Relaxed structures: MgYCu

In MgYCu, one Mg atom in 8 was replaced by Al, In or Au. All runs used one cell of 24 atoms, in which the atoms and the lattice relaxed.

MgYCu (Pbcm), relaxed in r2SCAN (our DFT code):
{"group": "Pbcm", "cell": {"a": 5.437, "b": 8.247, "c": 5.682}, "sites": [["Cu", "4d", 0.3287, 0.0477, 0.75], ["Mg", "4c", 0.3368, 0.75, 0], ["Y", "4d", 0.1763, 0.0977, 0.25]]}

MgYCu (Pbcm), relaxed in PBEsol (our DFT code):
{"group": "Pbcm", "cell": {"a": 5.363, "b": 8.144, "c": 5.66}, "sites": [["Cu", "4d", 0.3255, 0.0489, 0.75], ["Mg", "4c", 0.3348, 0.75, 0], ["Y", "4d", 0.1766, 0.0981, 0.25]]}

MgYCu (Pbcm), relaxed in SG4 (VASP):
{"group": "Pbcm", "cell": {"a": 5.383, "b": 8.167, "c": 5.668}, "sites": [["Cu", "4d", 0.3273, 0.0485, 0.75], ["Mg", "4c", 0.3351, 0.75, 0], ["Y", "4d", 0.1757, 0.0982, 0.25]]}

MgYCu (Pbcm), relaxed in r2SCAN+SOC (our DFT code):
{"group": "Pbcm", "cell": {"a": 5.436, "b": 8.242, "c": 5.687}, "sites": [["Cu", "4d", 0.3285, 0.0477, 0.75], ["Mg", "4c", 0.3368, 0.75, 0], ["Y", "4d", 0.1763, 0.0978, 0.25]]}

MgYCu (Pbcm), relaxed in HSE06 (our DFT code):
{"group": "Pbcm", "cell": {"a": 5.432, "b": 8.363, "c": 5.712}, "sites": [["Cu", "4d", 0.3277, 0.0484, 0.75], ["Mg", "4c", 0.3307, 0.75, 0], ["Y", "4d", 0.1798, 0.0974, 0.25]]}

Al substituting for Mg in MgYCu (Pbcm), 1 in 8, relaxed in r2SCAN (our DFT code):
24
Lattice="-5.4452 -0.0048 -5.6656 5.4452 -0.0048 -5.6656 0 -8.1461 -0.0069" pbc="T T T"
Y -0.939 -4.895 -9.934
Y 0.971 -0.808 -9.905
Mg 1.848 -6.117 -8.504
Mg -1.822 -2.044 -8.5
Y -0.939 -7.338 -7.073
Cu -1.801 -4.449 -7.091
Cu 3.652 -4.436 -7.11
Y 0.971 -3.279 -7.095
Cu -3.619 -0.374 -7.069
Cu 1.812 -0.435 -7.112
Mg 1.848 -6.151 -5.675
Mg -3.598 -6.078 -5.666
Mg 3.593 -2.038 -5.694
Mg -1.852 -2.044 -5.641
Cu 3.645 -7.779 -4.251
Cu 1.826 -3.709 -4.266
Cu -1.794 -7.793 -4.231
Y -0.948 -4.818 -4.233
Cu -3.633 -3.647 -4.223
Y 0.898 -0.851 -4.204
Mg 1.838 -6.112 -2.838
Al -1.909 -2.039 -2.835
Y 0.898 -3.227 -1.465
Y -0.948 -7.406 -1.443

Al substituting for Mg in MgYCu (Pbcm), 1 in 8, relaxed in PBEsol (our DFT code):
24
Lattice="-5.3627 -0.0038 -5.6484 5.3627 -0.0038 -5.6484 0 -8.0574 -0.0055" pbc="T T T"
Y -0.93 -4.84 -9.902
Y 0.961 -0.799 -9.873
Mg 1.807 -6.049 -8.477
Mg -1.78 -2.02 -8.474
Y -0.93 -7.258 -7.051
Cu -1.755 -4.41 -7.069
Cu 3.616 -4.403 -7.086
Y 0.961 -3.241 -7.075
Cu 1.764 -0.438 -7.088
Cu -3.58 -0.377 -7.046
Mg 1.805 -6.085 -5.657
Mg 3.552 -2.015 -5.673
Mg -3.558 -6.009 -5.649
Mg -1.811 -2.022 -5.627
Cu 1.783 -3.659 -4.253
Cu -1.747 -7.691 -4.219
Cu 3.608 -7.684 -4.236
Y -0.938 -4.764 -4.22
Cu -3.598 -3.598 -4.211
Y 0.888 -0.844 -4.19
Mg 1.796 -6.045 -2.828
Al -1.862 -2.016 -2.826
Y 0.888 -3.189 -1.462
Y -0.938 -7.326 -1.437

Al substituting for Mg in MgYCu (Pbcm), 1 in 8, relaxed in SG4 (VASP):
24
Lattice="-5.3826 -0.0045 -5.6576 5.3826 -0.0045 -5.6576 0 -8.0759 -0.0066" pbc="T T T"
Y -0.929 -4.854 -9.919
Y 0.961 -0.805 -9.888
Mg 1.815 -6.064 -8.491
Mg -1.79 -2.026 -8.488
Y -0.929 -7.274 -7.064
Cu -1.77 -4.418 -7.081
Cu 3.62 -4.409 -7.099
Y 0.961 -3.246 -7.088
Cu -3.585 -0.376 -7.057
Cu 1.78 -0.436 -7.1
Mg 1.814 -6.098 -5.667
Mg -3.569 -6.025 -5.659
Mg 3.563 -2.02 -5.683
Mg -1.819 -2.027 -5.635
Cu 1.798 -3.671 -4.261
Cu -1.763 -7.714 -4.226
Cu 3.613 -7.705 -4.244
Y -0.937 -4.776 -4.227
Cu -3.602 -3.611 -4.218
Y 0.886 -0.848 -4.197
Mg 1.804 -6.059 -2.834
Al -1.87 -2.021 -2.83
Y 0.886 -3.194 -1.464
Y -0.937 -7.343 -1.44

Al substituting for Mg in MgYCu (Pbcm), 1 in 8, relaxed in r2SCAN+SOC (our DFT code):
24
Lattice="-5.4444 -0.005 -5.6697 5.4444 -0.005 -5.6697 0 -8.1423 -0.0073" pbc="T T T"
Y -0.938 -4.893 -9.941
Y 0.97 -0.808 -9.912
Mg 1.848 -6.114 -8.51
Mg -1.823 -2.043 -8.506
Y -0.938 -7.336 -7.079
Cu -1.8 -4.448 -7.096
Cu 3.651 -4.435 -7.116
Y 0.97 -3.278 -7.101
Cu -3.619 -0.375 -7.074
Cu 1.812 -0.436 -7.117
Mg -3.596 -6.076 -5.671
Mg 1.848 -6.148 -5.68
Mg 3.592 -2.037 -5.698
Mg -1.852 -2.044 -5.645
Cu 3.645 -7.776 -4.254
Cu 1.825 -3.707 -4.269
Cu -1.793 -7.789 -4.235
Y -0.948 -4.816 -4.236
Cu -3.633 -3.646 -4.226
Y 0.898 -0.851 -4.207
Mg 1.839 -6.109 -2.84
Al -1.908 -2.038 -2.837
Y 0.898 -3.225 -1.466
Y -0.948 -7.402 -1.445

Al substituting for Mg in MgYCu (Pbcm), 1 in 8, relaxed in HSE06 (our DFT code):
24
Lattice="-5.4375 -0.0043 -5.7007 5.4375 -0.0043 -5.7007 0 -8.2523 -0.0061" pbc="T T T"
Y -0.956 -4.962 -9.991
Y 0.998 -0.813 -9.966
Mg 1.816 -6.196 -8.556
Mg -1.778 -2.069 -8.553
Y -0.956 -7.429 -7.12
Cu -1.794 -4.507 -7.135
Cu 3.662 -4.515 -7.141
Y 0.998 -3.326 -7.139
Cu -3.615 -0.381 -7.109
Cu 1.79 -0.449 -7.143
Mg -3.63 -6.151 -5.704
Mg 1.807 -6.236 -5.707
Mg -1.812 -2.068 -5.676
Mg 3.625 -2.066 -5.728
Cu -1.776 -7.872 -4.269
Cu 3.643 -7.88 -4.276
Y -0.97 -4.872 -4.257
Cu 1.822 -3.754 -4.296
Cu -3.647 -3.686 -4.262
Y 0.909 -0.864 -4.217
Mg 1.801 -6.191 -2.855
Al -1.876 -2.065 -2.852
Y -0.97 -7.511 -1.453
Y 0.909 -3.267 -1.487

In substituting for Mg in MgYCu (Pbcm), 1 in 8, relaxed in r2SCAN (our DFT code):
24
Lattice="-5.43 0.0001 -5.7172 5.43 0.0001 -5.7172 0 -8.1926 0.0001" pbc="T T T"
Y -0.949 -4.926 -10.002
Y 0.975 -0.784 -9.996
Mg 1.841 -6.144 -8.576
Mg -1.8 -2.048 -8.576
Y 0.975 -3.312 -7.156
Y -0.949 -7.363 -7.15
Cu -1.788 -4.47 -7.146
Cu 3.673 -4.533 -7.115
Cu -3.618 -0.372 -7.126
Cu 1.738 -0.411 -7.12
Mg 1.822 -6.176 -5.717
Mg -3.608 -6.113 -5.717
Mg 3.6 -2.06 -5.712
Mg -1.83 -2.036 -5.723
Cu -1.757 -7.756 -4.32
Cu 3.642 -7.819 -4.289
Y -0.965 -4.855 -4.283
Cu -3.692 -3.685 -4.314
Cu 1.812 -3.725 -4.308
Y 0.932 -0.832 -4.248
Mg 1.812 -6.144 -2.859
In -1.834 -2.048 -2.859
Y 0.932 -3.264 -1.469
Y -0.965 -7.434 -1.434

In substituting for Mg in MgYCu (Pbcm), 1 in 8, relaxed in PBEsol (our DFT code):
24
Lattice="-5.3509 0.0007 -5.6933 5.3509 0.0007 -5.6933 0 -8.1001 0.001" pbc="T T T"
Y -0.941 -4.871 -9.959
Y 0.965 -0.775 -9.952
Mg 1.806 -6.074 -8.539
Mg -1.76 -2.024 -8.54
Y -0.941 -7.278 -7.119
Cu 3.639 -4.491 -7.087
Cu -1.746 -4.428 -7.116
Y 0.965 -3.273 -7.127
Cu -3.581 -0.375 -7.097
Cu 1.697 -0.42 -7.092
Mg 1.782 -6.108 -5.693
Mg -3.569 -6.04 -5.692
Mg -1.79 -2.011 -5.699
Mg 3.561 -2.037 -5.687
Cu -1.712 -7.658 -4.298
Cu 3.605 -7.721 -4.269
Y -0.954 -4.796 -4.267
Cu 1.77 -3.673 -4.289
Cu -3.654 -3.629 -4.294
Y 0.921 -0.828 -4.231
Mg 1.769 -6.075 -2.846
In -1.796 -2.025 -2.846
Y 0.921 -3.222 -1.462
Y -0.954 -7.353 -1.425

In substituting for Mg in MgYCu (Pbcm), 1 in 8, relaxed in SG4 (VASP):
24
Lattice="-5.3703 0.0009 -5.6987 5.3703 0.0009 -5.6987 0 -8.1199 0.0013" pbc="T T T"
Y -0.939 -4.882 -9.971
Y 0.962 -0.779 -9.963
Mg 1.813 -6.089 -8.547
Mg -1.77 -2.029 -8.548
Y -0.939 -7.295 -7.123
Cu 3.641 -4.493 -7.097
Cu -1.761 -4.436 -7.124
Y 0.962 -3.278 -7.132
Cu -3.586 -0.374 -7.104
Cu 1.716 -0.417 -7.102
Mg -3.579 -6.057 -5.697
Mg 1.791 -6.122 -5.698
Mg -1.798 -2.017 -5.704
Mg 3.572 -2.041 -5.693
Cu -1.729 -7.685 -4.298
Cu 3.609 -7.742 -4.271
Y -0.953 -4.81 -4.271
Cu 1.784 -3.684 -4.292
Cu -3.655 -3.641 -4.295
Y 0.919 -0.83 -4.238
Mg 1.779 -6.089 -2.848
In -1.805 -2.03 -2.849
Y 0.919 -3.229 -1.46
Y -0.953 -7.369 -1.426

In substituting for Mg in MgYCu (Pbcm), 1 in 8, relaxed in r2SCAN+SOC (our DFT code):
24
Lattice="-5.4295 0.0002 -5.7211 5.4295 0.0002 -5.7211 0 -8.1887 0.0002" pbc="T T T"
Y -0.948 -4.922 -10.008
Y 0.974 -0.785 -10.002
Mg 1.841 -6.141 -8.581
Mg -1.801 -2.047 -8.582
Y -0.948 -7.361 -7.155
Cu -1.787 -4.468 -7.15
Y 0.974 -3.309 -7.161
Cu 3.672 -4.531 -7.119
Cu -3.618 -0.372 -7.131
Cu 1.739 -0.411 -7.125
Mg 1.823 -6.173 -5.721
Mg -3.606 -6.11 -5.721
Mg 3.599 -2.058 -5.716
Mg -1.831 -2.036 -5.726
Cu -1.758 -7.752 -4.322
Cu 3.642 -7.815 -4.292
Y -0.965 -4.853 -4.285
Cu -3.69 -3.683 -4.317
Cu 1.812 -3.722 -4.311
Y 0.931 -0.832 -4.252
Mg 1.813 -6.141 -2.86
In -1.833 -2.047 -2.86
Y 0.931 -3.262 -1.469
Y -0.965 -7.43 -1.436

In substituting for Mg in MgYCu (Pbcm), 1 in 8, relaxed in HSE06 (our DFT code):
24
Lattice="-5.4245 -0.0019 -5.757 5.4245 -0.0019 -5.757 0 -8.2925 -0.0028" pbc="T T T"
Y -0.966 -4.994 -10.07
Y 0.997 -0.792 -10.066
Mg 1.808 -6.222 -8.638
Mg -1.758 -2.076 -8.636
Y -0.966 -7.451 -7.205
Cu 3.681 -4.599 -7.168
Cu -1.78 -4.531 -7.196
Y 0.997 -3.36 -7.206
Cu -3.617 -0.384 -7.173
Cu 1.724 -0.43 -7.168
Mg 1.786 -6.257 -5.758
Mg -3.639 -6.186 -5.76
Mg -1.792 -2.062 -5.765
Mg 3.633 -2.088 -5.75
Cu -1.743 -7.844 -4.35
Cu 3.645 -7.912 -4.322
Y -0.984 -4.91 -4.312
Cu 1.808 -3.766 -4.343
Cu -3.7 -3.72 -4.347
Y 0.945 -0.842 -4.267
Mg 1.776 -6.22 -2.881
In -1.814 -2.074 -2.879
Y 0.945 -3.306 -1.492
Y -0.984 -7.531 -1.449

Au substituting for Mg in MgYCu (Pbcm), 1 in 8, relaxed in r2SCAN (our DFT code):
24
Lattice="-5.4343 0.0011 -5.6307 5.4343 0.0011 -5.6307 0 -8.1856 0.0015" pbc="T T T"
Y -0.927 -4.91 -9.853
Y 0.996 -0.822 -9.815
Mg 1.849 -6.138 -8.445
Mg -1.82 -2.045 -8.446
Y 0.996 -3.268 -7.076
Y -0.927 -7.365 -7.037
Cu -1.807 -4.452 -7.028
Cu 3.639 -4.505 -7.013
Cu -3.597 -0.372 -7.012
Cu 1.764 -0.368 -6.991
Mg 3.595 -2.052 -5.695
Mg -3.597 -6.128 -5.633
Mg 1.837 -6.148 -5.626
Mg -1.839 -2.038 -5.566
Cu -3.67 -3.722 -4.269
Cu -1.795 -7.771 -4.246
Cu 3.627 -7.825 -4.232
Y -0.957 -4.807 -4.191
Cu 1.837 -3.719 -4.248
Y 0.904 -0.851 -4.178
Mg 1.818 -6.139 -2.814
Au -1.871 -2.046 -2.815
Y 0.904 -3.241 -1.452
Y -0.957 -7.47 -1.438

Au substituting for Mg in MgYCu (Pbcm), 1 in 8, relaxed in PBEsol (our DFT code):
24
Lattice="-5.3656 0.0009 -5.6044 5.3656 0.0009 -5.6044 0 -8.0851 0.0013" pbc="T T T"
Y -0.918 -4.854 -9.81
Y 0.982 -0.811 -9.77
Mg 1.818 -6.062 -8.406
Mg -1.787 -2.02 -8.406
Y -0.918 -7.271 -7.002
Cu 3.608 -4.454 -6.984
Cu -1.769 -4.404 -6.996
Y 0.982 -3.229 -7.043
Cu -3.562 -0.373 -6.978
Cu 1.729 -0.378 -6.964
Mg 3.557 -2.027 -5.665
Mg 1.805 -6.078 -5.6
Mg -3.561 -6.048 -5.606
Mg -1.808 -2.014 -5.544
Cu -1.757 -7.672 -4.222
Cu 3.597 -7.722 -4.21
Y -0.945 -4.746 -4.17
Cu -3.637 -3.663 -4.244
Cu 1.803 -3.668 -4.23
Y 0.891 -0.846 -4.155
Mg 1.786 -6.063 -2.801
Au -1.844 -2.021 -2.802
Y -0.945 -7.381 -1.433
Y 0.891 -3.196 -1.449

Au substituting for Mg in MgYCu (Pbcm), 1 in 8, relaxed in SG4 (VASP):
24
Lattice="-5.3834 -0.0008 -5.6129 5.3834 -0.0008 -5.6129 0 -8.0985 -0.0011" pbc="T T T"
Y -0.916 -4.867 -9.826
Y 0.98 -0.817 -9.785
Mg 1.825 -6.075 -8.42
Mg -1.794 -2.026 -8.42
Y 0.98 -3.235 -7.054
Y -0.916 -7.283 -7.014
Cu 3.611 -4.456 -7
Cu -1.783 -4.411 -7.009
Cu -3.565 -0.373 -6.99
Cu 1.748 -0.38 -6.979
Mg 3.567 -2.032 -5.674
Mg -3.571 -6.06 -5.616
Mg 1.813 -6.09 -5.611
Mg -1.816 -2.019 -5.552
Cu -1.772 -7.693 -4.228
Cu 3.6 -7.738 -4.218
Y -0.942 -4.756 -4.178
Cu -3.636 -3.67 -4.247
Cu 1.818 -3.678 -4.236
Y 0.888 -0.852 -4.162
Mg 1.792 -6.074 -2.807
Au -1.856 -2.025 -2.807
Y 0.888 -3.198 -1.452
Y -0.942 -7.393 -1.437

Au substituting for Mg in MgYCu (Pbcm), 1 in 8, relaxed in r2SCAN+SOC (our DFT code):
24
Lattice="-5.4345 0.0006 -5.6322 5.4345 0.0006 -5.6322 0 -8.1762 0.0009" pbc="T T T"
Y -0.926 -4.907 -9.857
Y 0.998 -0.822 -9.816
Mg 1.849 -6.131 -8.448
Mg -1.82 -2.043 -8.448
Y 0.998 -3.264 -7.08
Y -0.926 -7.355 -7.038
Cu 3.639 -4.498 -7.016
Cu -1.807 -4.445 -7.03
Cu -3.596 -0.371 -7.013
Cu 1.765 -0.37 -6.995
Mg 3.593 -2.05 -5.699
Mg -3.596 -6.119 -5.635
Mg 1.839 -6.144 -5.628
Mg -1.841 -2.036 -5.565
Cu -3.67 -3.716 -4.269
Cu 1.839 -3.716 -4.251
Cu -1.795 -7.765 -4.247
Cu 3.627 -7.818 -4.233
Y -0.957 -4.796 -4.19
Y 0.9 -0.854 -4.176
Mg 1.818 -6.132 -2.815
Au -1.875 -2.044 -2.816
Y 0.9 -3.234 -1.456
Y -0.957 -7.468 -1.441

Au substituting for Mg in MgYCu (Pbcm), 1 in 8, relaxed in HSE06 (our DFT code):
24
Lattice="-5.4273 0.0017 -5.668 5.4273 0.0017 -5.668 0 -8.2951 0.0025" pbc="T T T"
Y -0.944 -4.976 -9.912
Y 1.019 -0.829 -9.878
Mg 1.815 -6.219 -8.5
Mg -1.782 -2.071 -8.501
Y -0.944 -7.462 -7.088
Cu 3.646 -4.577 -7.057
Cu -1.802 -4.516 -7.076
Y 1.019 -3.314 -7.125
Cu -3.593 -0.381 -7.057
Cu 1.756 -0.383 -7.036
Mg -3.627 -6.208 -5.67
Mg 1.8 -6.231 -5.662
Mg 3.625 -2.081 -5.733
Mg -1.803 -2.063 -5.602
Cu -1.782 -7.862 -4.276
Cu 3.625 -7.923 -4.256
Cu -3.671 -3.761 -4.298
Cu 1.834 -3.763 -4.278
Y -0.978 -4.863 -4.219
Y 0.919 -0.861 -4.203
Mg 1.777 -6.22 -2.832
Au -1.851 -2.073 -2.833
Y 0.919 -3.285 -1.464
Y -0.978 -7.578 -1.445
